Relaxed structures: MgI2

Sheets with different numbers of (0001) layers were taken from layered MgI2, stacked as in the bulk. Each sheet stands free in vacuum, and its atoms and in-plane lattice relaxed.

MgI2 (P3m1), relaxed in HSE06+D3 (VASP):
{"group": "P3m1", "cell": {"a": 4.152, "c": 21.252}, "sites": [["I", "1a", 0, 0, 0.2586], ["I", "1b", "1/3", "2/3", 0.5922], ["I", "1b", "1/3", "2/3", 0.9251], ["I", "1c", "2/3", "1/3", 0.0811], ["I", "1c", "2/3", "1/3", 0.4146], ["I", "1c", "2/3", "1/3", 0.7482], ["Mg", "1a", 0, 0, 0.0031], ["Mg", "1a", 0, 0, 0.6702], ["Mg", "1b", "1/3", "2/3", 0.3366]]}

MgI2 (P3m1), relaxed in r2SCAN+D3(BJ)+SOC (our DFT code):
{"group": "P3m1", "cell": {"a": 4.156, "c": 20.728}, "sites": [["I", "1a", 0, 0, 0.2562], ["I", "1b", "1/3", "2/3", 0.5897], ["I", "1b", "1/3", "2/3", 0.9227], ["I", "1c", "2/3", "1/3", 0.0836], ["I", "1c", "2/3", "1/3", 0.4171], ["I", "1c", "2/3", "1/3", 0.7506], ["Mg", "1a", 0, 0, 0.0032], ["Mg", "1a", 0, 0, 0.6701], ["Mg", "1b", "1/3", "2/3", 0.3366]]}

A sheet of MgI2 (P3m1), 1 layer, relaxed in HSE06+D3 (VASP):
3
Lattice="4.1567 0 0 -2.0783 3.5998 0 0 0 16.3782" pbc="T T F"
I 2.078 1.2 6.527
Mg 0 0 8.189
I 0 2.4 9.851

A sheet of MgI2 (P3m1), 1 layer, relaxed in rVV10 (our DFT code):
3
Lattice="4.1916 0 0 -2.0958 3.63 0 0 0 16.3782" pbc="T T F"
I 2.096 1.21 6.496
Mg 0 0 8.189
I 0 2.42 9.881

A sheet of MgI2 (P3m1), 1 layer, relaxed in r2SCAN+D3(BJ) (our DFT code):
3
Lattice="4.1596 0 0 -2.0798 3.6023 0 0 0 16.3782" pbc="T T F"
I 2.08 1.201 6.519
Mg 0 0 8.189
I 0 2.402 9.859

A sheet of MgI2 (P3m1), 1 layer, relaxed in r2SCAN+D3(BJ)+SOC (our DFT code):
3
Lattice="4.1617 0 0 -2.0809 3.6042 0 0 0 16.3782" pbc="T T F"
I 2.081 1.201 6.518
Mg 0 0 8.189
I 0 2.403 9.86

A sheet of MgI2 (P3m1), 2 layers, relaxed in HSE06+D3 (VASP):
6
Lattice="4.1553 0 0 -2.0777 3.5986 0 0 0 23.2052" pbc="T T F"
I 2.078 1.2 6.431
Mg 0 0 8.09
I 0 2.399 9.745
I 0 0 13.459
Mg 2.078 1.2 15.114
I 0 2.399 16.774

A sheet of MgI2 (P3m1), 2 layers, relaxed in rVV10 (our DFT code):
6
Lattice="4.1923 0 0 -2.0961 3.6306 0 0 0 23.2052" pbc="T T F"
I 2.096 1.21 6.483
Mg 0 0 8.174
I 0 2.42 9.867
I 0 0 13.338
Mg 2.096 1.21 15.03
I 0 2.42 16.722

A sheet of MgI2 (P3m1), 2 layers, relaxed in r2SCAN+D3(BJ) (our DFT code):
6
Lattice="4.157 0 0 -2.0785 3.6001 0 0 0 23.2052" pbc="T T F"
I 2.079 1.2 6.477
Mg 0 0 8.146
I 0 2.4 9.813
I 0 0 13.392
Mg 2.079 1.2 15.058
I 0 2.4 16.728

A sheet of MgI2 (P3m1), 2 layers, relaxed in r2SCAN+D3(BJ)+SOC (our DFT code):
6
Lattice="4.1588 0 0 -2.0794 3.6016 0 0 0 23.2052" pbc="T T F"
I 2.079 1.201 6.466
Mg 0 0 8.136
I 0 2.401 9.805
I 0 0 13.4
Mg 2.079 1.201 15.068
I 0 2.401 16.739

A sheet of MgI2 (P3m1), 4 layers, relaxed in HSE06+D3 (VASP):
12
Lattice="4.1524 0 0 -2.0762 3.5961 0 0 0 36.8461" pbc="T T F"
I 2.076 1.199 6.096
Mg 0 0 7.758
I 0 2.397 9.418
I 0 0 13.216
Mg 2.076 1.199 14.875
I 0 2.397 16.533
I 2.076 1.199 20.323
Mg 0 0 21.981
I 0 2.397 23.64
I 2.076 1.199 27.43
Mg 0 0 29.09
I 0 2.397 30.752

A sheet of MgI2 (P3m1), 4 layers, relaxed in rVV10 (our DFT code):
12
Lattice="4.1937 0 0 -2.0969 3.6319 0 0 0 36.8461" pbc="T T F"
I 2.097 1.211 6.476
Mg 0 0 8.166
I 0 2.421 9.859
I 0 0 13.32
Mg 2.097 1.211 15.009
I 0 2.421 16.7
I 2.097 1.211 20.158
Mg 0 0 21.848
I 0 2.421 23.538
I 2.097 1.211 26.988
Mg 0 0 28.68
I 0 2.421 30.37

A sheet of MgI2 (P3m1), 4 layers, relaxed in r2SCAN+D3(BJ) (our DFT code):
12
Lattice="4.1568 0 0 -2.0784 3.5999 0 0 0 36.8461" pbc="T T F"
I 2.078 1.2 6.447
Mg 0 0 8.115
I 0 2.4 9.781
I 0 0 13.334
Mg 2.078 1.2 14.997
I 0 2.4 16.66
I 2.078 1.2 20.197
Mg 0 0 21.859
I 0 2.4 23.522
I 2.078 1.2 27.066
Mg 0 0 28.732
I 0 2.4 30.401

A sheet of MgI2 (P3m1), 4 layers, relaxed in r2SCAN+D3(BJ)+SOC (our DFT code):
12
Lattice="4.1575 0 0 -2.0787 3.6005 0 0 0 36.8461" pbc="T T F"
I 2.079 1.2 6.378
Mg 0 0 8.049
I 0 2.4 9.718
I 0 0 13.304
Mg 2.079 1.2 14.971
I 0 2.4 16.638
I 2.079 1.2 20.218
Mg 0 0 21.885
I 0 2.4 23.552
I 2.079 1.2 27.13
Mg 0 0 28.799
I 0 2.4 30.47
